Relaxed structures from a DFT study of interstitial Na in Pb2ZrTiO6 (R3m)

They can include metastable forms and reference structures, such as a clean host or a free molecule. Learned potentials proposed many of the starting structures, and made any amorphous part.

A periodic cell (NaO36Pb12Ti6Zr6, charge +1), relaxed in r2SCAN:
61
Lattice="5.7339 -6.621 -4.7477 -2.867 8.2762 -4.7477 5.7339 6.621 4.7477" pbc="T T T"
O 4.223 2.374 -7.525
Pb 2.387 4.728 -7.127
Ti 2.966 1.61 -6.225
O 5.676 -1.676 -5.261
O 4.222 0.764 -5.192
O 2.768 3.275 -5.231
O 7.174 5.729 -5.239
O 1.415 5.756 -5.245
O 4.42 5.76 -5.145
Pb 5.889 3.58 -5.033
Pb 3.111 -1.591 -4.805
Pb 0.11 3.28 -4.795
Na 7.185 -2.493 -3.907
Zr 2.936 5.002 -3.949
Zr 8.671 5.022 -3.889
Zr 5.805 0.098 -3.831
O 7.025 4.119 -2.854
O 4.264 -0.885 -2.833
O 5.615 1.761 -2.765
O 1.293 4.069 -2.848
O 8.452 6.712 -2.776
O 1.485 8.923 -2.835
O 4.186 8.993 -2.82
O 7.203 9.108 -2.816
O 4.214 4.051 -2.659
O 2.771 6.57 -2.671
O 7.266 -0.761 -2.65
Pb 5.985 6.771 -2.561
Pb 3.051 1.791 -2.466
Pb 8.817 1.766 -2.542
Pb 0.23 6.645 -2.467
Ti 5.837 3.327 -1.568
Ti 2.811 -1.613 -1.487
Ti 8.591 -1.56 -1.493
Ti 0.029 3.321 -1.539
Ti 2.887 8.364 -1.499
Pb 3.333 5.265 -0.697
O 7.157 2.455 -0.552
O 2.965 -0.039 -0.505
O 1.409 2.424 -0.514
O 4.373 2.371 -0.458
O 10.05 2.434 -0.512
O 5.664 4.961 -0.518
O 4.231 7.421 -0.466
O 1.394 7.467 -0.52
O 7.122 7.489 -0.523
O 2.778 9.912 -0.485
O 4.322 12.443 -0.477
O 8.745 -0.051 -0.413
Pb 5.595 0.144 -0.206
Pb 11.369 0.157 -0.088
Zr 8.48 1.66 0.845
Zr 2.875 1.612 0.886
Zr 5.829 6.621 0.888
O 7.275 5.704 1.94
O 5.64 8.347 1.926
O 8.681 3.362 1.952
O 4.338 5.686 2.015
O 4.282 10.634 1.977
O 2.997 3.257 2.076
Pb 5.53 3.521 2.209

A periodic cell (NaO36Pb12Ti6Zr6, charge +1), relaxed in r2SCAN:
61
Lattice="5.7339 -6.621 -4.7477 -2.867 8.2762 -4.7477 5.7339 6.621 4.7477" pbc="T T T"
O 3.017 0.087 -7.578
O 4.157 2.506 -7.597
Ti 2.789 1.653 -6.283
O 5.586 -1.648 -5.281
O 4.301 0.87 -5.254
O 4.306 5.729 -5.292
O 1.407 5.845 -5.254
O 2.868 3.257 -5.223
O 7.122 5.947 -5.175
Pb 2.966 -1.464 -4.916
Pb 5.275 3.088 -4.645
Zr 2.8 5.037 -3.873
Zr 8.532 4.996 -3.898
Zr 5.772 -0.037 -3.842
O 7.169 -0.966 -2.791
O 4.144 -0.815 -2.847
O 5.719 1.723 -2.814
O 4.272 4.027 -2.804
O 1.258 4.213 -2.832
O 2.995 6.738 -2.843
O 7.186 8.931 -2.808
O 1.437 8.974 -2.838
O 4.221 9.118 -2.847
O 7.098 4.089 -2.73
Pb 6.012 -3.298 -2.493
Pb 2.805 1.687 -2.465
Pb 8.563 1.917 -2.534
Pb 5.635 6.696 -2.508
Pb -0.017 6.66 -2.428
Na 1.307 10.749 -1.59
Ti 2.959 -1.643 -1.51
Ti 8.594 -1.542 -1.462
Ti -0.013 3.333 -1.512
Ti 5.716 3.346 -1.476
Ti 2.864 8.265 -1.482
O 2.681 0 -0.582
O 4.275 2.419 -0.551
O 1.407 2.54 -0.566
O 10.013 2.451 -0.578
O 7.212 7.324 -0.554
O 4.339 7.477 -0.574
O 4.314 12.389 -0.553
O 8.434 0.008 -0.482
O 5.582 4.913 -0.46
O 1.475 7.358 -0.526
O 7.084 2.507 -0.436
O 2.883 9.839 -0.426
Pb 5.624 10.05 -0.078
Pb 5.833 0.14 -0.047
Pb 2.933 4.931 -0.043
Zr 2.847 1.602 0.785
Zr 8.702 1.657 0.851
Zr 5.675 6.694 0.867
O 2.752 3.382 1.838
O 8.556 3.417 1.9
Pb 6.248 3.576 1.905
O 7.168 5.693 1.857
O 4.149 5.806 1.928
O 5.79 8.414 1.878
O 4.289 10.636 1.888
Pb 5.83 6.519 4.626

A periodic cell (NaO78Pb26Ti13Zr13, charge +1), relaxed in r2SCAN:
131
Lattice="11.4679 -3.3105 4.7477 8.6009 1.6552 -9.4954 2.867 8.2762 9.4954" pbc="T T T"
O 9.95 2.426 -7.622
Ti 8.63 1.684 -6.261
O 7.192 0.806 -5.312
O 10.033 0.817 -5.321
O 12.908 0.814 -5.319
O 15.754 0.792 -5.346
O 8.616 3.298 -5.314
Pb 11.513 3.331 -4.807
Zr 11.47 0.033 -3.885
Zr 17.211 0.019 -3.888
Zr 8.65 4.959 -3.882
O 12.949 -0.926 -2.889
O 15.671 -0.896 -2.903
O 18.699 -0.881 -2.854
O 11.463 1.741 -2.866
O 5.664 1.774 -2.854
O 17.154 1.765 -2.898
O 7.121 4.033 -2.873
O 10.11 4.008 -2.885
O 12.828 4.054 -2.885
Pb 8.71 1.791 -2.479
Pb 14.335 1.756 -2.496
Pb 11.308 6.825 -2.51
Ti 17.158 3.309 -1.595
Ti 14.393 -1.619 -1.502
Ti 5.761 3.273 -1.51
Ti 11.486 3.37 -1.505
O 2.88 0.027 -0.583
O 8.596 0.012 -0.564
O 14.34 0.012 -0.586
O 18.596 2.421 -0.599
O 4.274 2.511 -0.579
O 10.04 2.463 -0.581
O 12.893 2.499 -0.573
O 15.748 2.482 -0.609
O 11.413 4.963 -0.564
O 17.132 4.969 -0.588
O 10.05 7.439 -0.551
O 7.138 2.483 -0.548
O 12.92 7.474 -0.546
Pb 8.643 5.217 -0.178
Pb 17.238 0.108 -0.058
Pb 14.434 5.019 -0.069
Pb 5.756 0.033 -0.047
Pb 11.427 0.043 -0.049
Na 18.656 4.137 0.716
Zr 14.275 1.64 0.819
Zr 11.497 6.649 0.844
Zr 2.867 1.664 0.863
Zr 8.617 1.724 0.868
O 9.913 5.789 1.848
O 11.444 -1.542 1.881
O 4.353 0.779 1.893
O 7.075 0.793 1.867
O 10.088 0.754 1.855
O 12.787 0.793 1.86
O 15.867 0.866 1.855
O 2.824 3.435 1.859
O 8.6 3.393 1.943
O 14.415 3.388 1.873
O 7.192 5.677 1.899
O 12.943 5.666 1.878
O 15.648 5.812 1.858
O 11.437 8.373 1.881
O 20.171 3.306 2.003
O 18.693 5.842 2.014
Pb 11.447 3.404 2.244
Pb 14.39 -1.68 2.307
Pb 8.665 -1.582 2.271
Pb 5.881 3.375 2.273
Pb 8.722 8.345 2.266
Pb 14.417 8.367 2.277
Pb 16.78 3.112 2.393
Ti 5.752 0.044 3.24
Ti 11.482 0.017 3.238
Ti 8.605 5.014 3.217
Ti 14.291 5.032 3.228
Ti 20.038 5.039 3.209
O 10.055 4.196 4.149
O 10.017 -0.808 4.17
O 12.883 -0.812 4.181
O 5.748 1.652 4.193
O 11.434 1.669 4.152
O 17.116 1.651 4.184
O 4.314 4.137 4.174
O 7.178 4.135 4.19
O 12.894 4.136 4.155
O 15.731 4.14 4.193
O 8.57 6.644 4.176
O 14.301 6.618 4.185
O 20.138 6.623 4.21
O 18.722 4.12 4.286
Pb 14.356 1.647 4.712
Pb 8.599 1.698 4.653
Pb 5.825 6.676 4.707
Pb 11.477 6.705 4.675
Pb 17.233 6.688 4.667
Zr 11.453 3.328 5.521
Zr 17.236 3.334 5.617
Zr 5.73 3.365 5.626
Zr 8.619 8.324 5.608
O 7.211 2.406 6.613
O 9.918 2.444 6.579
O 15.648 2.443 6.607
O 17.126 5.049 6.646
O 5.78 5.089 6.633
O 4.404 7.407 6.619
O 7.089 7.443 6.61
O 10.109 7.37 6.609
O 12.796 7.399 6.604
O 12.88 2.436 6.692
O 11.44 4.991 6.702
Pb 14.612 5.119 6.935
Pb 11.517 0.07 7.047
Pb 8.643 5.016 7.054
Ti 14.404 1.624 7.961
Ti 5.737 6.623 7.994
Ti 11.451 6.724 7.959
Pb 11.968 3.643 8.716
O 12.937 0.791 8.925
O 14.29 3.317 8.908
O 7.167 5.816 8.931
O 10.018 5.843 8.925
O 12.879 5.783 8.927
O 15.783 5.811 8.922
O 18.642 5.808 8.924
Zr 8.623 5.032 10.378
Zr 14.383 5.011 10.38
O 12.905 4.057 11.413
O 8.548 6.761 11.353
Pb 14.314 4.979 14.187

A periodic cell (NaO36Pb12Ti6Zr6, charge +1), relaxed in r2SCAN:
61
Lattice="5.7339 -6.621 -4.7477 -2.867 8.2762 -4.7477 5.7339 6.621 4.7477" pbc="T T T"
O 4.179 2.364 -7.61
Ti 2.882 1.728 -6.286
Pb 3.351 -1.377 -5.466
O 5.677 -1.645 -5.317
O 2.749 3.321 -5.299
O 1.449 5.817 -5.266
O 4.295 5.819 -5.276
O 7.136 5.769 -5.274
O 4.215 0.815 -5.241
Pb 0.175 3.36 -4.933
Pb 5.797 3.297 -4.784
Zr 8.647 4.973 -3.961
Zr 5.833 0 -3.893
Zr 2.924 4.968 -3.897
O 5.662 1.738 -2.856
O 7.057 4.062 -2.884
O 1.273 4.157 -2.893
O 7.233 8.95 -2.889
O 1.488 9.116 -2.856
O 4.316 -0.876 -2.805
O 7.268 -0.928 -2.847
O 4.355 4.068 -2.838
O 2.732 6.714 -2.833
O 4.229 8.998 -2.818
O 1.529 -0.731 -2.703
O 8.485 6.59 -2.708
Pb 0.273 6.672 -2.585
Pb 5.568 -3.109 -2.518
Pb 3.046 1.48 -2.542
Pb 8.723 1.798 -2.463
Pb 5.918 6.598 -2.477
Pb 2.388 11.33 -2.41
Ti 0.084 3.279 -1.558
Ti 5.721 3.287 -1.551
Ti 2.852 -1.657 -1.493
Ti 8.544 -1.608 -1.506
Ti 2.952 8.231 -1.501
O 7.15 2.439 -0.552
O 1.422 2.457 -0.573
O 5.682 4.972 -0.555
O 1.401 7.477 -0.569
O 3.005 0.008 -0.525
O 8.664 -0.024 -0.535
O 10.097 2.403 -0.525
O 4.317 2.493 -0.531
O 4.225 7.397 -0.488
O 7.091 7.537 -0.544
O 2.792 9.908 -0.532
O 4.375 12.469 -0.418
Pb 5.667 0.058 -0.085
Pb 3.077 4.975 -0.076
Zr 2.758 1.63 0.822
Na 7.17 4.142 0.798
Zr 8.608 1.621 0.878
Zr 5.772 6.682 0.893
O 2.946 3.361 1.91
O 4.245 5.745 1.897
O 5.649 8.43 1.878
O 8.717 3.301 2.043
O 4.225 10.696 2.047
Pb 5.623 6.65 4.578

A periodic cell (NaO78Pb26Ti13Zr13, charge +1), relaxed in r2SCAN:
131
Lattice="11.4679 -3.3105 4.7477 8.6009 1.6552 -9.4954 2.867 8.2762 9.4954" pbc="T T T"
O 9.979 2.407 -7.645
Ti 8.619 1.641 -6.259
O 8.634 3.315 -5.355
O 10.055 0.833 -5.333
O 12.908 0.835 -5.339
O 15.774 0.823 -5.314
O 7.185 0.851 -5.318
Pb 11.492 3.293 -4.792
Zr 8.601 4.966 -3.974
Zr 11.472 -0.012 -3.892
Zr 17.24 0.003 -3.881
O 12.989 -0.858 -2.875
O 15.687 -0.825 -2.874
O 18.772 -0.836 -2.892
O 5.716 1.744 -2.902
O 11.476 1.777 -2.902
O 17.245 1.758 -2.884
O 7.08 4.072 -2.931
O 12.794 4.123 -2.888
O 10.048 4.094 -2.817
Pb 11.779 6.706 -2.562
Pb 14.458 1.581 -2.465
Pb 8.637 1.706 -2.442
Ti 5.704 3.289 -1.6
Ti 14.38 -1.662 -1.505
Ti 11.56 3.252 -1.541
Ti 17.215 3.324 -1.52
Pb 9.134 5.272 -0.765
O 2.91 0.007 -0.605
O 8.637 -0.019 -0.568
O 14.367 -0.001 -0.576
O 7.156 2.416 -0.606
O 4.3 2.487 -0.616
O 10.088 2.451 -0.583
O 12.943 2.48 -0.58
O 15.812 2.458 -0.574
O 18.673 2.494 -0.62
O 11.452 4.974 -0.6
O 17.223 4.961 -0.569
O 10.028 7.421 -0.579
O 12.937 7.47 -0.587
Pb 11.53 -0.025 -0.065
Pb 17.216 -0.025 -0.099
Pb 5.81 0.087 -0.061
Pb 14.443 4.979 -0.038
Na 7.193 4.133 0.715
Zr 2.841 1.632 0.817
Zr 8.678 1.642 0.87
Zr 14.351 1.678 0.871
Zr 11.54 6.64 0.876
O 10.148 0.702 1.843
O 15.853 0.739 1.843
O 11.49 -1.582 1.881
O 7.147 0.727 1.863
O 12.851 0.746 1.864
O 4.434 0.854 1.851
O 20.04 3.335 1.941
O 2.969 3.378 1.873
O 14.404 3.415 1.873
O 10.044 5.75 1.892
O 13.039 5.745 1.863
O 18.754 5.734 1.854
O 15.726 5.76 1.863
O 11.459 8.391 1.86
O 8.733 3.327 1.993
O 7.266 5.868 1.992
Pb 8.707 -1.554 2.274
Pb 14.335 -1.615 2.252
Pb 17.278 3.326 2.304
Pb 11.374 3.459 2.259
Pb 8.683 8.132 2.266
Pb 14.39 8.254 2.309
Pb 5.341 3.106 2.405
Ti 5.777 -0.056 3.229
Ti 11.506 0.038 3.233
Ti 8.599 4.951 3.222
Ti 14.371 4.952 3.241
Ti 20.076 5.05 3.213
O 17.163 1.661 4.139
O 10.042 -0.81 4.152
O 12.908 -0.825 4.176
O 5.683 1.642 4.184
O 11.423 1.664 4.154
O 4.288 4.134 4.196
O 12.943 4.145 4.178
O 10.101 4.188 4.186
O 15.792 4.151 4.182
O 18.635 4.193 4.167
O 8.706 6.63 4.178
O 14.38 6.633 4.16
O 20.122 6.636 4.177
O 7.245 4.166 4.274
Pb 8.688 1.7 4.665
Pb 14.467 1.696 4.683
Pb 5.798 6.599 4.665
Pb 11.448 6.581 4.684
Pb 17.214 6.646 4.699
Zr 5.798 3.285 5.624
Zr 11.521 3.311 5.593
Zr 17.239 3.37 5.63
Zr 8.634 8.26 5.599
O 7.255 2.395 6.645
O 12.999 2.375 6.608
O 9.955 2.467 6.59
O 15.69 2.47 6.598
O 5.67 5.037 6.627
O 11.48 5.047 6.623
O 17.192 5.111 6.606
O 7.108 7.343 6.583
O 4.401 7.366 6.599
O 10.136 7.385 6.631
O 12.851 7.378 6.63
Pb 11.451 -0.001 6.999
Pb 8.725 4.97 7.022
Pb 14.383 5.034 7.032
Ti 14.308 1.7 7.974
Ti 5.817 6.638 7.982
Ti 11.507 6.638 7.979
O 12.912 0.835 8.905
O 14.345 3.308 8.917
O 7.197 5.774 8.912
O 10.078 5.764 8.917
O 12.922 5.773 8.92
O 15.777 5.805 8.912
O 18.642 5.753 8.909
Pb 11.496 3.368 9.424
Zr 8.637 4.991 10.353
Zr 14.361 4.967 10.361
O 12.826 4.066 11.349
O 8.572 6.735 11.37
Pb 14.344 4.971 14.187

A periodic cell (NaO36Pb12Ti6Zr6, charge +1), relaxed in r2SCAN:
61
Lattice="5.7339 -6.621 -4.7477 -2.867 8.2762 -4.7477 5.7339 6.621 4.7477" pbc="T T T"
O 4.201 2.493 -7.628
Pb 2.915 4.382 -7.526
Ti 2.849 1.553 -6.246
O 5.838 -1.595 -5.332
O 4.265 0.829 -5.311
O 2.87 3.308 -5.314
O 7.18 5.786 -5.284
O 1.313 5.823 -5.201
O 4.398 5.822 -5.229
Pb 2.873 -1.641 -4.781
Pb 0.085 3.295 -4.808
Pb 5.742 3.376 -4.837
Zr 5.732 0.079 -4.021
Zr 2.896 4.977 -3.923
Zr 8.624 4.93 -3.824
O 4.166 -0.733 -2.903
O 7.31 -0.705 -2.885
O 5.712 1.793 -2.902
O 1.371 4.17 -2.851
O 8.562 6.753 -2.882
O 7.276 9.125 -2.855
O 7.114 4.065 -2.824
O 4.423 4.167 -2.848
O 2.868 6.73 -2.82
O 4.279 9.081 -2.812
O 1.569 9.18 -2.821
Pb 0.166 6.448 -2.59
Pb 2.966 1.522 -2.499
Pb 8.463 1.543 -2.48
Pb 5.601 6.621 -2.475
Na 5.722 -1.517 -1.662
Ti 2.827 -1.675 -1.497
Ti 8.651 -1.655 -1.489
Ti 0.017 3.291 -1.516
Ti 5.723 3.384 -1.539
Ti 2.89 8.315 -1.453
O 2.807 0.042 -0.574
O 8.662 0.032 -0.551
O 4.334 2.468 -0.556
O 5.745 4.981 -0.553
O 1.442 7.552 -0.551
O 7.126 2.44 -0.536
O 1.423 2.568 -0.473
O 10.08 2.589 -0.468
O 4.296 7.465 -0.522
O 7.165 7.47 -0.529
O 2.91 9.964 -0.518
O 4.238 12.508 -0.54
Pb 2.778 4.928 -0.061
Pb 5.776 0.411 0.149
Zr 2.894 1.664 0.836
Zr 8.629 1.697 0.843
Zr 5.717 6.639 0.879
O 2.842 3.438 1.879
O 8.584 3.449 1.9
O 4.276 5.72 1.943
O 7.232 5.757 1.884
O 5.767 8.413 1.908
O 4.459 10.807 1.91
Pb 5.714 3.395 2.318
Pb 5.774 6.462 4.608

A periodic cell (NaO36Pb12Ti6Zr6, charge +1), relaxed in HSE06:
61
Lattice="5.7339 -6.621 -4.7477 -2.867 8.2762 -4.7477 5.7339 6.621 4.7477" pbc="T T T"
O 4.22 2.364 -7.546
Pb 2.376 4.725 -7.105
Ti 2.982 1.609 -6.207
O 5.679 -1.692 -5.279
O 2.779 3.274 -5.259
O 1.408 5.756 -5.264
O 4.233 0.782 -5.209
O 7.165 5.732 -5.245
O 4.414 5.761 -5.159
Pb 5.881 3.592 -4.982
Pb 3.107 -1.584 -4.76
Pb 0.09 3.287 -4.745
Na 7.186 -2.496 -3.918
Zr 2.928 4.997 -3.946
Zr 8.665 5.026 -3.882
Zr 5.815 0.108 -3.814
O 4.267 -0.868 -2.852
O 1.302 4.061 -2.857
O 7.034 4.115 -2.854
O 5.634 1.77 -2.777
O 8.458 6.71 -2.784
O 1.488 8.922 -2.847
O 4.178 8.995 -2.832
O 7.191 9.105 -2.838
O 7.263 -0.769 -2.66
O 4.215 4.05 -2.679
O 2.766 6.565 -2.687
Pb 8.829 1.766 -2.515
Pb 6.005 6.787 -2.526
Pb 3.063 1.798 -2.439
Pb 0.236 6.648 -2.437
Ti 5.846 3.324 -1.56
Ti 2.798 -1.609 -1.465
Ti 8.573 -1.551 -1.477
Ti 0.032 3.32 -1.525
Ti 2.886 8.375 -1.492
Pb 3.35 5.281 -0.7
O 7.146 2.457 -0.555
O 2.95 -0.053 -0.509
O 1.396 2.419 -0.522
O 4.367 2.361 -0.485
O 10.051 2.432 -0.54
O 5.658 4.951 -0.528
O 4.228 7.418 -0.489
O 1.394 7.469 -0.53
O 7.141 7.472 -0.531
O 2.778 9.901 -0.495
O 4.321 12.44 -0.483
O 8.715 -0.05 -0.435
Pb 5.599 0.136 -0.16
Pb 11.383 0.163 -0.043
Zr 2.878 1.609 0.902
Zr 8.472 1.66 0.852
Zr 5.834 6.616 0.897
O 8.694 3.361 1.932
O 7.271 5.696 1.938
O 5.647 8.346 1.902
O 4.295 10.626 1.937
O 4.341 5.689 2.001
O 2.997 3.249 2.062
Pb 5.504 3.542 2.235

A periodic cell (NaO36Pb12Ti6Zr6, net moment 1 μB), relaxed in HSE06:
61
Lattice="5.7339 -6.621 -4.7477 -2.867 8.2762 -4.7477 5.7339 6.621 4.7477" pbc="T T T"
O 4.227 2.353 -7.549
Pb 2.379 4.704 -7.108
Ti 2.973 1.615 -6.213
O 5.7 -1.669 -5.274
O 2.812 3.265 -5.259
O 1.415 5.756 -5.269
O 4.227 0.772 -5.242
O 7.243 5.696 -5.236
O 4.418 5.727 -5.122
Pb 5.862 3.622 -5.018
Pb 3.102 -1.607 -4.746
Pb 0.03 3.315 -4.695
Na 7.201 -2.457 -3.873
Zr 2.909 4.996 -3.939
Zr 8.663 4.998 -3.86
Zr 5.791 0.122 -3.83
O 4.24 -0.853 -2.856
O 1.321 4.046 -2.86
O 1.502 8.911 -2.861
O 5.608 1.806 -2.791
O 7.027 4.135 -2.849
O 8.456 6.718 -2.812
O 4.188 8.975 -2.846
O 7.206 9.118 -2.821
O 7.205 -0.652 -2.682
O 4.204 4.056 -2.66
O 2.769 6.556 -2.674
Pb 5.987 6.782 -2.515
Pb 8.775 1.542 -2.448
Pb 3.035 1.832 -2.433
Pb 0.226 6.645 -2.432
Ti 5.843 3.331 -1.584
Ti 2.803 -1.619 -1.471
Ti 8.588 -1.63 -1.512
Ti 0.006 3.319 -1.494
Ti 2.877 8.372 -1.503
Pb 3.35 5.278 -0.693
O 2.942 -0.063 -0.516
O 8.772 0.093 -0.481
O 4.36 2.348 -0.489
O 1.411 2.447 -0.508
O 7.123 2.467 -0.543
O 10.063 2.511 -0.504
O 5.657 4.961 -0.546
O 4.246 7.406 -0.509
O 1.394 7.491 -0.542
O 7.154 7.451 -0.545
O 2.831 9.887 -0.502
O 4.344 12.416 -0.481
Pb 5.625 0.157 -0.208
Pb 11.336 0.1 -0.035
Zr 8.471 1.646 0.844
Zr 2.87 1.593 0.883
Zr 5.84 6.625 0.892
O 8.706 3.372 1.932
O 7.253 5.671 1.935
O 5.66 8.333 1.927
O 4.362 10.664 1.93
O 4.337 5.699 1.953
O 3.007 3.203 2.067
Pb 5.527 3.529 2.252

A periodic cell (NaO36Pb12Ti6Zr6, charge +1), relaxed in DD-RSH-CAM:
61
Lattice="5.7339 -6.621 -4.7477 -2.867 8.2762 -4.7477 5.7339 6.621 4.7477" pbc="T T T"
O 4.209 2.362 -7.551
Pb 2.374 4.723 -7.1
Ti 2.986 1.606 -6.201
O 5.683 -1.705 -5.289
O 2.78 3.27 -5.274
O 1.406 5.75 -5.276
O 7.155 5.725 -5.251
O 4.243 0.782 -5.22
O 4.413 5.762 -5.16
Pb 5.891 3.606 -4.958
Pb 3.117 -1.581 -4.738
Pb 0.087 3.292 -4.723
Na 7.183 -2.498 -3.929
Zr 2.928 4.995 -3.942
Zr 8.668 5.026 -3.877
Zr 5.823 0.115 -3.801
O 4.264 -0.855 -2.861
O 1.302 4.053 -2.862
O 7.031 4.119 -2.853
O 7.188 9.104 -2.857
O 5.65 1.774 -2.776
O 8.464 6.712 -2.79
O 1.487 8.926 -2.849
O 4.167 9 -2.834
O 7.264 -0.784 -2.672
O 4.224 4.054 -2.688
O 2.761 6.563 -2.699
Pb 8.836 1.767 -2.495
Pb 6.028 6.799 -2.502
Pb 3.069 1.804 -2.414
Pb 0.241 6.638 -2.41
Ti 5.845 3.32 -1.557
Ti 2.796 -1.613 -1.457
Ti 8.558 -1.551 -1.48
Ti 0.032 3.315 -1.527
Ti 2.883 8.378 -1.491
Pb 3.36 5.294 -0.7
O 10.049 2.427 -0.561
O 7.145 2.466 -0.555
O 2.949 -0.059 -0.509
O 8.694 -0.045 -0.456
O 1.391 2.422 -0.524
O 4.362 2.353 -0.497
O 5.651 4.951 -0.535
O 4.229 7.414 -0.508
O 1.399 7.458 -0.539
O 7.152 7.46 -0.533
O 2.774 9.898 -0.5
O 4.315 12.44 -0.49
Pb 5.589 0.143 -0.133
Pb 11.378 0.167 -0.022
Zr 2.869 1.61 0.915
Zr 8.459 1.659 0.856
Zr 5.84 6.611 0.912
O 8.705 3.364 1.919
O 7.279 5.695 1.94
O 5.653 8.346 1.891
O 4.305 10.624 1.921
O 2.991 3.252 2.047
O 4.343 5.688 2.001
Pb 5.487 3.555 2.249

A periodic cell (NaO36Pb12Ti6Zr6, net moment 1 μB), relaxed in DD-RSH-CAM:
61
Lattice="5.7339 -6.621 -4.7477 -2.867 8.2762 -4.7477 5.7339 6.621 4.7477" pbc="T T T"
O 4.213 2.353 -7.554
Pb 2.375 4.702 -7.099
Ti 2.974 1.612 -6.21
O 5.702 -1.679 -5.284
O 4.234 0.775 -5.253
O 2.808 3.261 -5.273
O 1.414 5.748 -5.278
O 7.238 5.679 -5.236
O 4.413 5.711 -5.125
Pb 5.866 3.637 -4.991
Pb 3.111 -1.607 -4.729
Pb 0.028 3.319 -4.678
Na 7.191 -2.463 -3.887
Zr 2.911 4.993 -3.932
Zr 8.665 4.997 -3.855
Zr 5.797 0.132 -3.82
O 4.24 -0.846 -2.866
O 1.322 4.041 -2.863
O 1.504 8.918 -2.864
O 5.626 1.811 -2.791
O 7.023 4.14 -2.845
O 8.459 6.721 -2.82
O 4.177 8.985 -2.846
O 7.205 9.12 -2.837
O 7.209 -0.664 -2.708
O 4.212 4.055 -2.664
O 2.768 6.555 -2.684
Pb 6.005 6.786 -2.486
Pb 8.776 1.536 -2.426
Pb 3.042 1.84 -2.411
Pb 0.231 6.636 -2.411
Ti 5.844 3.326 -1.58
Ti 2.802 -1.622 -1.464
Ti 8.578 -1.635 -1.516
Ti 0.003 3.315 -1.5
Ti 2.875 8.372 -1.501
Pb 3.364 5.292 -0.694
O 5.651 4.961 -0.554
O 1.397 7.483 -0.555
O 2.945 -0.067 -0.517
O 8.756 0.107 -0.49
O 4.355 2.339 -0.501
O 1.408 2.449 -0.514
O 7.123 2.47 -0.544
O 10.064 2.506 -0.526
O 4.247 7.399 -0.527
O 7.16 7.44 -0.549
O 2.827 9.884 -0.51
O 4.336 12.419 -0.491
Pb 5.605 0.171 -0.17
Pb 11.33 0.105 -0.011
Zr 2.86 1.592 0.895
Zr 8.461 1.647 0.852
Zr 5.848 6.62 0.907
O 8.716 3.38 1.921
O 7.266 5.676 1.937
O 5.668 8.337 1.913
O 4.374 10.668 1.916
O 2.999 3.207 2.046
O 4.345 5.703 1.957
Pb 5.517 3.537 2.271
